Orthorhombic TaNb2Cr2Mo from first principles

TaNb2Cr2Mo was modelled from TaNb2W2Mo (Cmmm; itself made from NbW by substitution) by replacing W by Cr.

Structure relaxed by r2SCAN in a DFT program. Relaxed separately: the hybrid HSE06, PBEsol and the machine-learned potential MACE-MPA-0.

Computing times, on virtual CPUs of a shared AMD EPYC server
Method | k-points | One run
r2SCAN | 14×14×3 | 60 s on 1 CPU
PBEsol | 14×14×3 | 35 s on 1 CPU
r2SCAN (second run) | 14×14×3 | 93 s on 1 CPU
HSE06 | 11×11×3 | 47 s on 4 CPUs
MACE-MPA-0 | n/a | under 1 s on 1 CPU
One run is the wall time to compute the 6-atom cell from scratch, at fixed geometry with those k-points, plus any analysis of its bands, orbitals and charges, which differs between methods.

The properties listed below are for a state with no moment on Cr. HSE06 tends to make a metal's bands too wide and its moments too large, so a GGA is often nearer to measurement. The density of states is a broadened average over interpolated bands, and can be 20% or more from the value at the Fermi level itself.

Formation energy (eV/atom): r2SCAN gives 0.175, HSE06 gives 0.416, PBEsol gives 0.081, MACE-MPA-0 gives 0.068
Volume per atom (Å³): r2SCAN gives 15.42, HSE06 gives 15.31, PBEsol gives 15.09, MACE-MPA-0 gives 15.58
Bulk modulus (GPa): PBEsol gives 223, MACE-MPA-0 gives 240
Density of states at E_F (states/eV per atom): r2SCAN gives 0.77, HSE06 gives 0.59, PBEsol gives 0.77
Shear modulus (GPa): PBEsol gives 79, MACE-MPA-0 gives 81
Debye temperature from elasticity (K): PBEsol gives 374, MACE-MPA-0 gives 380
Highest phonon at Γ (cm⁻¹): r2SCAN gives 261, HSE06 gives 277, PBEsol gives 262, MACE-MPA-0 gives 247

It has no band gap in r2SCAN, and the states at the Fermi level are mainly Cr d and Nb d. It has none in HSE06 either.

At 0 K, r2SCAN finds no imaginary vibration at the zone centre. In r2SCAN it is unstable against its elements.

The crystal is orthorhombic (Cmmm). Its primitive cell in extended XYZ format, in Å:
6
Lattice="1.5848 -2.2801 0 1.5848 2.2801 0 0 0 12.8035" pbc="T T T"
Nb 0 0 2.289
Nb 0 0 10.514
Mo 1.585 0 0
Ta 0 0 6.402
Cr 1.585 0 4.341
Cr 1.585 0 8.463